Relaxed structures: Pb3Sn2S5

Films of Pb3Sn2S5 with (010) faces were cut to different thicknesses. Each has the bulk's composition, and bare surfaces. Indices refer to the conventional cell of the ordered crystal (C2/m). On the cubic axes of the simpler crystal in which Sn and Pb aren't told apart, (010) is of the type {110}. The in-plane lattice was held at the bulk's, and all atoms relaxed.

Pb3Sn2S5 (C2/m), relaxed in PBE (Quantum ESPRESSO):
{"group": "C2/m", "cell": {"a": 13.944, "b": 4.203, "c": 10.294, "beta": 119.49}, "sites": [["Pb", "2c", 0, 0, 0.5], ["Pb", "4i", 0.0996, 0.5, 0.8988], ["S", "2a", 0, 0, 0], ["S", "4i", 0.1051, 0.5, 0.4027], ["S", "4i", 0.2031, 0, 0.7977], ["Sn", "4i", 0.2, 0, 0.3009]]}

The (010) surface of Pb3Sn2S5 (C2/m), 4.2 Å film, relaxed in PBE (Quantum ESPRESSO):
20
Lattice="12.6134 -0.0011 0 -2.7989 9.9059 0 0 0 15.1021" pbc="T T F"
Pb 6.307 -0.001 6.519
Pb 0.686 2.032 6.503
Pb 9.128 7.873 6.503
Sn 7.653 3.965 6.568
Sn 2.161 5.94 6.568
S 3.476 0.91 6.867
S 10.488 2.92 6.87
S 4.907 4.952 6.902
S -0.674 6.985 6.87
S 6.339 8.995 6.867
S 0 0 8.2
S 7.032 2.032 8.233
S 1.432 4.042 8.235
S 8.383 5.863 8.235
S 2.782 7.873 8.233
Sn 9.867 0.987 8.534
Sn -0.053 8.918 8.534
Pb 4.221 2.92 8.599
Pb -1.399 4.953 8.583
Pb 5.593 6.985 8.599

The (010) surface of Pb3Sn2S5 (C2/m), 6.3 Å film, relaxed in PBE (Quantum ESPRESSO):
30
Lattice="12.6134 -0.0011 0 -2.7989 9.9059 0 0 0 17.2042" pbc="T T F"
Pb 0.448 1.606 6.189
Pb 9.366 8.299 6.189
Pb 6.307 -0.001 6.546
S 4.907 4.952 6.513
Sn 7.334 3.98 6.65
Sn 2.481 5.924 6.65
S 3.445 0.701 6.766
S 10.649 2.665 6.769
S -0.834 7.24 6.769
S 6.37 9.204 6.766
S 0 0 8.602
Sn 9.926 0.979 8.602
S 6.992 1.916 8.602
Pb 4.032 2.771 8.602
S 1.586 4.401 8.602
Pb -1.399 4.953 8.602
S 8.229 5.504 8.602
Pb 5.783 7.134 8.602
S 2.822 7.989 8.602
Sn -0.111 8.926 8.602
S 3.445 0.701 10.438
S 10.649 2.665 10.435
S -0.834 7.24 10.435
S 6.37 9.204 10.438
Sn 7.334 3.98 10.554
Sn 2.481 5.924 10.554
Pb 6.307 -0.001 10.659
S 4.907 4.952 10.691
Pb 0.448 1.606 11.015
Pb 9.366 8.299 11.015

The (010) surface of Pb3Sn2S5 (C2/m), 8.4 Å film, relaxed in PBE (Quantum ESPRESSO):
40
Lattice="12.6134 -0.0011 0 -2.7989 9.9059 0 0 0 19.3063" pbc="T T F"
Pb 6.307 -0.001 6.329
Pb 0.675 1.992 6.382
Pb 9.139 7.912 6.382
Sn 7.655 3.971 6.47
Sn 2.159 5.934 6.47
S 3.473 0.914 6.639
S 6.341 8.99 6.639
S 10.469 2.934 6.659
S 4.907 4.952 6.677
S -0.654 6.971 6.659
S 7.019 1.986 8.114
S 1.415 3.994 8.132
S 8.399 5.911 8.132
S 2.795 7.919 8.114
S 0 0 8.163
Sn 9.815 0.999 8.329
Sn -0.001 8.905 8.329
Pb 4.21 2.937 8.428
Pb -1.399 4.953 8.431
Pb 5.604 6.968 8.428
Pb 6.307 -0.001 10.875
Pb 0.697 2.016 10.878
Pb 9.118 7.889 10.878
Sn 7.706 3.952 10.977
Sn 2.109 5.953 10.977
S 4.907 4.952 11.143
S 3.492 0.959 11.174
S 10.502 2.965 11.192
S -0.687 6.939 11.192
S 6.322 8.946 11.174
S 0 0 12.629
S 7.052 2.017 12.647
S 2.762 7.888 12.647
S 1.434 4.038 12.667
S 8.381 5.867 12.667
Sn 9.866 0.981 12.836
Sn -0.051 8.924 12.836
Pb 4.232 2.96 12.924
Pb 5.583 6.945 12.924
Pb -1.399 4.953 12.978
